Tl3SbO3 (R3m)

Tl3SbO3 was derived from Tl3SbS3 (R3m) by replacing S by O.

Method
Structure relaxed by PBE in the program VASP. Also run on that structure: rSCAN (GPAW).

Computing times, on virtual CPUs of a shared server
Method | k-points | One run
PBE (VASP) | 6×6×6 | not given
rSCAN (GPAW) | 6×6×6 | 4 min on 8 CPUs
One run is the wall time to compute the 7-atom cell from scratch, at fixed geometry with those k-points, plus any analysis of its bands, orbitals and charges, which differs between methods.

A machine-learned potential finds that this structure, once disturbed, distorts and gains at least 52 meV per atom. Spin-orbit coupling is left out of the properties listed below, though the crystal holds Tl.

Structure
The crystal is trigonal, R3m (No. 160, hexagonal axes), with a = 9.103 Å, c = 6.886 Å. Its sites are O 9b (0.4472, 0.2236, 0.155); Sb 3a (0, 0, 0.965); Tl 9b (0.0652, 0.5326, 0.123). Tl has 3 O at 2.54 to 2.73 Å; Sb has 3 O at 1.99 Å.

Properties
Band gap (eV): PBE gives 1.25, rSCAN gives 1.47
Formation energy (eV/atom): PBE gives −0.837
Volume per atom (Å³): PBE gives 23.53
Harmonic-mean electron mass (m_e): PBE gives 0.600, rSCAN gives 0.576
Harmonic-mean hole mass (m_e): PBE gives 0.95, rSCAN gives 0.91
Mean electronic permittivity: PBE gives 6.73
Highest TO phonon at Γ (cm⁻¹): PBE gives 579

In PBE the gap is indirect; the valence edge is mainly O p; the conduction edge is mainly Tl p and O p.

Stability
At 0 K, PBE finds it unstable against strain.